Relaxed structures: CsGeCl3

Films of CsGeCl3 with (11-20) faces were cut to different thicknesses. Each has the bulk's composition, and bare surfaces. Indices refer to the conventional cell of the ordered crystal (R3m). The in-plane lattice was held at the bulk's, and all atoms relaxed.

CsGeCl3 (R3m), relaxed in r2SCAN (VASP):
{"group": "R3m", "cell": {"a": 7.672, "c": 9.452}, "sites": [["Cl", "9b", 0.1821, 0.3641, 0.3145], ["Cs", "3a", 0, 0, 0.9984], ["Ge", "3a", 0, 0, 0.514]]}

The (11-20) surface of CsGeCl3 (R3m), 3.9 Å film, relaxed in r2SCAN (VASP):
5
Lattice="7.7015 0.0702 0 -0.08 5.4346 0 0 0 16.5471" pbc="T T F"
Cl 1.842 2.711 6.592
Cl 7.609 0.417 8.274
Ge 0.226 2.662 8.274
Cs 3.342 5.462 8.274
Cl 1.842 2.711 9.955

The (11-20) surface of CsGeCl3 (R3m), 3.9 Å film, relaxed in PBE (Quantum ESPRESSO):
5
Lattice="7.8848 -0.0062 0 -0.1366 5.5237 0 0 0 16.5471" pbc="T T F"
Cl 1.907 2.714 6.568
Cs 3.414 0.016 8.274
Cl 7.717 0.369 8.274
Ge 0.267 2.704 8.274
Cl 1.907 2.714 9.979

The (11-20) surface of CsGeCl3 (R3m), 7.7 Å film, relaxed in r2SCAN (VASP):
10
Lattice="7.7015 0.0702 0 -0.08 5.4346 0 0 0 20.4171" pbc="T T F"
Cl 2.11 2.668 6.811
Ge 0.181 2.643 8.094
Cl 7.662 0.371 8.259
Cs 3.602 0.039 8.59
Cl 1.386 2.808 10.13
Cl 5.237 2.843 10.287
Cs 7.453 0.074 11.827
Cl 3.811 0.336 12.158
Ge 4.032 2.679 12.323
Cl 5.961 2.703 13.606

The (11-20) surface of CsGeCl3 (R3m), 7.7 Å film, relaxed in PBE (Quantum ESPRESSO):
10
Lattice="7.8848 -0.0062 0 -0.1366 5.5237 0 0 0 20.4171" pbc="T T F"
Cl 2.178 2.685 6.82
Ge 0.203 2.676 8.092
Cl 7.817 0.297 8.231
Cs 3.654 0.008 8.579
Cl 5.303 2.847 10.231
Cl 1.36 2.851 10.186
Cs 7.596 0.005 11.838
Cl 3.874 0.3 12.186
Ge 4.146 2.673 12.325
Cl 6.12 2.682 13.597

The (11-20) surface of CsGeCl3 (R3m), 11.6 Å film, relaxed in r2SCAN (VASP):
15
Lattice="7.7015 0.0702 0 -0.08 5.4346 0 0 0 24.2871" pbc="T T F"
Cl 2.188 2.604 6.819
Ge 0.235 2.61 8.082
Cl 0.023 0.29 8.354
Cs 3.621 5.415 8.575
Cl 1.415 2.865 10.116
Cl 5.409 2.801 10.393
Cs 7.539 0.175 12.144
Cl 3.673 0.346 12.144
Ge 3.817 2.731 12.144
Cl 5.409 2.801 13.894
Cl 1.415 2.865 14.172
Cs 3.621 5.415 15.712
Cl 0.023 0.29 15.933
Ge 0.235 2.61 16.205
Cl 2.188 2.604 17.468

The (11-20) surface of CsGeCl3 (R3m), 11.6 Å film, relaxed in PBE (Quantum ESPRESSO):
15
Lattice="7.8848 -0.0062 0 -0.1366 5.5237 0 0 0 24.2871" pbc="T T F"
Cl 2.271 2.621 6.8
Ge 0.274 2.649 8.052
Cl 7.875 0.292 8.272
Cs 3.643 5.473 8.534
Cl 1.417 2.892 10.139
Cl 5.469 2.814 10.356
Cs 7.695 0.085 12.144
Cl 3.729 0.297 12.144
Ge 3.869 2.725 12.144
Cl 5.469 2.814 13.931
Cl 1.417 2.892 14.149
Cs 3.643 5.473 15.754
Cl 7.875 0.292 16.015
Ge 0.274 2.649 16.235
Cl 2.271 2.621 17.488
